Hf2PdN (R-3m)

Hf2PdN was derived from Ti2PdN (R-3m) by replacing Ti by Hf.

How was it computed?
We optimised the atoms and lattice with plane-wave r2SCAN in our DFT code, keeping the symmetry. For comparison we relaxed it with PBEsol (our DFT code).

Computing times, on virtual CPUs of a shared AMD EPYC server
Method | k-points | One run
r2SCAN (our DFT code) | 15×15×15 | 94 s on 1 CPU
PBEsol (our DFT code) | 15×15×15 | 59 s on 1 CPU
r2SCAN+rVV10 (VASP) | 15×15×15 | not given
TM (VASP) | 15×15×15 | not given
HSE06 (our DFT code) | 12×12×12 | 48 s on 12 CPUs
HSE12+SOC (our DFT code) | 12×12×12 | 4.8 min on 16 CPUs
PBEsol+DMFT (w2dynamics) | 14×14×14 | not given
One run is the wall time to compute the 4-atom cell from scratch, at fixed geometry with those k-points, plus any analysis of its bands, orbitals and charges, which differs between methods. DMFT's k-points and times are for primitive cells, which can have fewer atoms, and one run covers its bands and all the iterations of its loop.

The plasma energy is the unscreened one, from the bands' slopes on the Fermi surface, which was sampled on a fine grid of its own, and not on the k-mesh. It is not the plasmon's energy, which is shifted by transitions between bands. Among metals that have been measured, Drude fits to optical data mostly come within 10% of such values for simple and noble metals. They are up to about 40% lower for transition metals and their compounds, and lower still for strongly correlated ones. The mean over directions is a root mean square, and can be far from the value in any one direction: here the values in the basal plane and along c differ by a factor of up to 1.6. Spin-orbit coupling can matter with Hf: in tests on metals with 5d elements, it lowered the plasma energy by 5% typically and 17% at most. The resistivity is only the part that phonons cause in a perfect, ordered crystal, by the Boltzmann equation with harmonic phonons and no thermal expansion. In tests, half of 74 compounds measured 1.1 to 2 times r2SCAN's value, or 1.2 to 2.1 times PBEsol's, in part from their defects. A quarter measured more, carbides often several times as much, and a few about a third less than was computed. Spin-orbit coupling is left out, and can matter with Hf: in tests with Ta, W, Re, Ir and Pt, leaving it out put the resistivity 4 to 36% low. The mean over directions is the inverse of the mean conductivity, and is near a polycrystal's value.

What does the calculation predict?
Property | Method and value
Formation energy (eV/atom) | r2SCAN gives −1.168, PBEsol gives −1.170
Volume per atom (Å³) | r2SCAN gives 15.21, PBEsol gives 14.90
Resistivity from phonons at 300 K (mean over directions), in μΩ cm | r2SCAN gives 36.0, PBEsol gives 32.2
Drude plasma energy (mean over directions), in eV | r2SCAN gives 4.46, PBEsol gives 4.34

It has no band gap in r2SCAN. It has none in HSE06 or HSE12+SOC either. Dynamical mean-field theory (PBEsol+DMFT in w2dynamics; U = 5.2 eV and J = 0.7 eV on Pd d; a static U of 6 eV on N p) describes the paramagnet at 600 K. Such results depend on U and J, and some true Mott insulators stay metals. The paramagnet is a Fermi liquid. It has a mass enhancement of 1.0 and no large unscreened d moment.

What is known of its stability?
At 0 K, r2SCAN finds no imaginary vibration in a supercell of 500 atoms.

Where are the atoms?
The crystal is trigonal, R-3m (No. 166, hexagonal axes), with a = 3.175 Å, c = 20.917 Å. Its sites are N 3b (0, 0, 1/2); Hf 6c (0, 0, 0.2282); Pd 3a (0, 0, 0).